Magnetic moments of Mn2CoSb2O8 (P21/c)

The starting structure is that of CuNi2P2O8 (P21/c), with Cu replaced by Co, Ni replaced by Mn, and P replaced by Sb.

VASP relaxed the atoms and the lattice in PBE+U, with PBE PAW potentials (O, Mn_pv, Co, Sb), a 520 eV cutoff, Gaussian smearing of 0.05 eV, U = 3.9 eV on Mn d, U = 3.32 eV on Co d and 5×3×3 k-points along the computed cell's own vectors. r2SCAN was run once at that geometry, with no U, from the same starting spins. The spins are collinear and spin–orbit coupling is left out, so no moment has an orbital part. An atom's moment is the part within a sphere round it, so the atoms' moments needn't add up to the cell's. In a test, such moments on V to Ni lay typically 0.2 to 0.4 μB from measured ordered moments. In a test, a search of spin orders like the one below ended with antiparallel spins for three in four known antiferromagnets, and with parallel ones for seven in eight ferromagnets.

Computing times, on virtual CPUs of a shared server
Method | k-points | Work | Runs | Total CPU time
PBE+U (VASP) | 5×3×3 | 1 cell of 26 atoms, relaxed | 14 | 30 h
r2SCAN (VASP) | 5×3×3 | 1 cell of 26 atoms, fixed geometry | 1 | 3.2 h
A total includes any relaxation, mostly from another method's geometry, and further runs for band edges, spin states, other properties or references, whose cells and meshes can differ.

The atoms moved far, or the cell changed much in shape, as it relaxed. So its bonds may not be those of the starting structure. The PBE+U formation energy is against the pure elements, each relaxed by the same method but with no U on Mn or Co. It includes the fitted corrections of Wang et al. (2021) that the Materials Project uses: −0.687 eV for each O, −1.668 eV for each Mn and −1.638 eV for each Co. In a test on known compounds, such values lay typically 0.05 eV per atom from measured enthalpies, and over 0.18 in one case of ten. It doesn't show whether the crystal is stable against other compounds.

The crystal is monoclinic (P21/c). Its 26-atom cell in extended XYZ format, in Å:
26
Lattice="5.8245 0 0.0544 0 9.3644 0 -5.6816 0 8.1693" pbc="T T T"
O 1.855 8.75 0.31
O 1.129 4.068 3.829
O -1.712 0.615 7.913
O -0.986 5.297 4.395
O -3.276 6.415 6.929
O 0.578 1.732 5.379
O 3.419 2.95 1.294
O -0.435 7.632 2.845
O -2.677 8.888 5.377
O -0.021 4.206 6.932
O -2.119 3.011 4.839
O -0.579 7.693 7.469
O 2.261 6.353 3.385
O 0.722 1.671 0.754
O 0.164 5.158 1.292
O 2.82 0.476 2.847
Mn -5.152 6.038 7.586
Mn 2.454 1.356 4.722
Mn 5.295 3.326 0.638
Mn -2.311 8.008 3.501
Co 0 0 0
Co -2.841 4.682 4.085
Sb -2.461 8.127 7.126
Sb -0.237 3.445 5.183
Sb 2.604 1.237 1.098
Sb 0.38 5.919 3.041

Spin moments in μB, in the same order of atoms:
PBE+U: 0.05 −0.05 0.05 −0.05 0.02 0.01 −0.01 −0.02 0.00 0.01 −0.04 0.07 −0.07 0.04 0.00 −0.01 4.58 4.58 −4.58 −4.58 2.70 −2.70 0.02 0.02 −0.02 −0.02
r2SCAN: 0.06 −0.06 0.06 −0.06 0.04 0.03 −0.03 −0.04 0.01 0.01 −0.05 0.10 −0.10 0.05 −0.01 −0.01 4.48 4.48 −4.48 −4.48 2.67 −2.67 0.02 0.02 −0.02 −0.02

Property | Method and value
Net spin moment of the 26-atom cell | PBE+U gives 0.00 μB, r2SCAN gives 0.00 μB
Formation energy | PBE+U gives −1.733 eV/atom
Volume | PBE+U gives 17.25 Å³ per atom

In PBE+U the state given has antiparallel spins that cancel, and a gap at the computed k-points. Its spins started with sizes of 5 μB on Mn and 4 μB on Co. The crystal was first relaxed from a start with parallel spins, and two other patterns of signs were then tried at that geometry. The lower lay 10 meV per atom of Co or Mn below the first state, so it was relaxed in its turn and is the one given. The first had parallel spins, with a net moment of 26.00 μB for this cell. So small a difference leaves the true order open. The same was done from low starting moments on Co, which ended 27 meV per atom higher, with up to 1.1 μB on Co. The relaxation kept the symmetry of the atoms and their starting spins. Any distortions of under 0.02 Å were then averaged out.